Relaxed structures: GdAgPb

In GdAgPb, every Ag atom was replaced by In or Hg. Each began in the structure of GdAgPb, and the atoms and the lattice relaxed within its symmetry.

GdInPb (P63/mmc), held on the lattice of GdAgPb, spin-polarized, relaxed in PBE (VASP):
{"group": "P6_3/mmc", "cell": {"a": 4.929, "c": 7.285}, "sites": [["Gd", "2a", 0, 0, 0], ["In", "2c", "1/3", "2/3", 0.25], ["Pb", "2d", "1/3", "2/3", 0.75]]}
